Relaxed structures: GeSi5N8

One point defect at a time was put into GeSi5N8: N vacancy (next to 4 Si); Ge-on-Si antisite (6-fold site). The perfect cell has 28 atoms. Its lattice was held, and the atoms relaxed.

A neutral Ge-on-Si antisite (6-fold site) in GeSi5N8 (F-43m), 28-atom cell, relaxed in PBEsol (VASP):
28
Lattice="0 -3.9107 -3.9107 0 -3.9107 3.9107 -7.8214 0 0" pbc="T T T"
N -4.782 -4.787 -2.964
N -3.015 -3.012 -3.012
Si -2.919 -4.881 -2.92
N -1.034 -4.948 -2.867
N -6.793 -2.883 -2.883
Si -4.886 -2.934 -2.934
Ge -1.937 -1.953 -1.953
Ge -5.874 -5.858 -1.947
N -6.857 -1.053 -1.053
Si -2.919 -6.831 -0.97
N -1.034 -6.777 -1.037
N -2.857 -4.944 -1.033
Si -0.978 -4.887 -0.977
Si -6.86 -2.948 -0.982
N -4.962 -2.934 -1.048
Ge -4.888 -0.978 -0.978
N -4.782 -6.874 -0.876
N -6.95 -4.803 -0.892
N -0.891 -3.029 -0.887
N -2.951 -0.87 -0.87
Si -3.904 -3.921 -0.01
Si -0.018 -0.001 -0.001
N -0.891 -4.797 0.881
N -6.93 -3.022 0.889
N -4.962 -4.959 0.977
Si -6.86 -4.893 0.963
N -2.878 -2.877 1.034
Si -0.977 -2.934 0.976
